Orthorhombic YNbB4 from first principles

The starting structure is that of ZrB2 (P6/mmm), with Zr replaced by equal parts of Y and Nb in one ordered arrangement.

How was it computed?
We optimised the atoms and lattice with plane-wave PBEsol in VASP, keeping the symmetry. For comparison we relaxed it with the machine-learned potential PET-OMAD-S.

Computing times, on virtual CPUs of a shared server
Method | k-points | One run
PBEsol (VASP) | 12×11×7 | 2.4 min on 1 CPU
r2SCAN (VASP) | 12×11×7 | 5 min on 1 CPU
PET-OMAD-S | n/a | under 1 s on 1 CPU
One run is the wall time to compute the 6-atom cell from scratch, at fixed geometry with those k-points, plus any analysis of its bands, orbitals and charges, which differs between methods.

The density of states is a broadened average over interpolated bands, and can be 20% or more from the value at the Fermi level itself.

Where are the atoms?
data_YNbB4
_symmetry_space_group_name_H-M 'Pmmm'
_symmetry_Int_Tables_number 47
_cell_length_a 3.15
_cell_length_b 3.525
_cell_length_c 5.521
_cell_angle_alpha 90
_cell_angle_beta 90
_cell_angle_gamma 90
loop_
_atom_site_label
_atom_site_fract_x
_atom_site_fract_y
_atom_site_fract_z
B1 0 0.5 0.3204
B2 0.5 0.5 0.1594
Y1 0.5 0 0.5
Nb1 0 0 0

What is known of its stability?
At 0 K, PET-OMAD-S finds no imaginary vibration in a supercell of 24 atoms.

What does the calculation predict?
Property | PBEsol | PET-OMAD-S
Formation energy (eV/atom) | −0.763 | −0.755
Volume per atom (Å³) | 10.22 | 10.26
Bulk modulus (GPa) | n/a | 207
Density of states at E_F (states/eV per atom) | 0.13 | n/a

It has no band gap in PBEsol.